Computed properties of BeMg3O4 (I-42m)

This crystal was built from BeZn3O4 (I-42m) by replacing Zn by Mg.

How was it computed?
Structure relaxed by PBEsol in the program VASP. Relaxed separately: the machine-learned potential PET-OMat-S.

Computing times, on virtual CPUs of a shared server
Method | k-points | One run
PBEsol (VASP) | 11×11×11 | 3.7 min on 1 CPU
PET-OMat-S | n/a | under 1 s on 1 CPU
One run is the wall time to compute the 8-atom cell from scratch, at fixed geometry with those k-points, plus any analysis of its bands, orbitals and charges, which differs between methods.

Where are the atoms?
The crystal is tetragonal (I-42m). Its primitive cell in JSON:
{"lattice_angstrom": [[-2.2066, 2.2066, 4.3024], [2.2066, -2.2066, 4.3024], [2.2066, 2.2066, -4.3024]], "species": ["Be", "O", "O", "O", "O", "Mg", "Mg", "Mg"], "fractional": [[0.0, 0.0, 0.0], [0.6646, 0.6646, 0.5564], [0.1082, 0.1082, 0.4436], [0.8918, 0.3354, 0.0], [0.3354, 0.8918, 0.0], [0.5, 0.5, 0.0], [0.25, 0.75, 0.5], [0.75, 0.25, 0.5]]}

Mg has 4 O at 1.96 to 1.99 Å; Be has 4 O at 1.69 Å.

What does the calculation predict?
Property | PBEsol | PET-OMat-S
Band gap (eV) | 3.90 | n/a
Formation energy (eV/atom) | −2.654 | n/a
Volume per atom (Å³) | 10.47 | 10.77
Bulk modulus (GPa) | n/a | 131
Harmonic-mean electron mass (m_e) | 0.357 | n/a

In PBEsol the gap is direct; the valence edge is mainly O p; the conduction edge is mainly O s and Mg s.

What is known of its stability?
At 0 K, PET-OMat-S finds no imaginary vibration in a supercell of 64 atoms.